Monoclinic GaAl3N2P2 from first principles

The starting structure is that of AlN (P6_3mc), with 1/2 of the N replaced by P and 1/4 of the Al replaced by Ga in one ordered arrangement.

r2SCAN: meta-GGA DFT (VASP), gave the structure
HSE06: hybrid DFT (VASP), at the r2SCAN geometry
PBEsol: plane-wave DFT (VASP), relaxed for itself
PET-OMAD-S: machine-learned potential, relaxed for itself

Computing times, on virtual CPUs of a shared Intel Xeon server
Method | k-points | One run
r2SCAN (VASP) | 8×5×8 | 5.1 min on 1 CPU
PBEsol (VASP) | 8×5×8 | 2.2 min on 1 CPU
MS-PBEl (VASP) | 8×5×8 | 5.3 min on 1 CPU
HSE06 (VASP) | 5×3×5 | 3.8 min on 16 CPUs
PET-OMAD-S | n/a | under 1 s on 1 CPU
One run is the wall time to compute the 8-atom cell from scratch, at fixed geometry with those k-points, plus any analysis of its bands, orbitals and charges, which differs between methods.

The formation energy's elemental references include orthorhombic P. The hardness isn't simulated, but is estimated as 0.151 times the shear modulus, by Teter's empirical rule. In tests on known covalent crystals, that was typically within 20% of the measured hardness, and at times 50% off. It leaves out the hardening of real samples by alloying, dopants and other defects.

The crystal is monoclinic (Cm). Its primitive cell in extended XYZ format, in Å:
8
Lattice="0 3.4629 0 -2.8464 0 5.2745 3.6644 -1.7314 5.3868" pbc="T T T"
N 2.213 0 3.466
N 0.768 1.731 6.093
Al 0.831 0 5.004
Al -0.581 1.731 7.623
Al 1.031 0 9.634
P -1.257 0 3.89
P 0.196 1.731 1.213
Ga 2.515 1.731 7.043

Ga has 1 N at 1.99 and 3 P at 2.24 Å.

At 0 K, PBEsol finds no imaginary vibration at the zone centre.

Property | r2SCAN | HSE06 | PBEsol | PET-OMAD-S
Band gap (eV) | 0.00 | 0.21 | 0.00 | n/a
Formation energy (eV/atom) | −0.739 | n/a | −0.625 | −0.617
Volume per atom (Å³) | 15.00 | n/a | 14.98 | 14.98
Bulk modulus (GPa) | n/a | n/a | 118 | 114
Vickers hardness estimate (GPa) | n/a | n/a | 8.9 | 8.7
Shear modulus (GPa) | n/a | n/a | 59 | 58

It has no band gap in r2SCAN.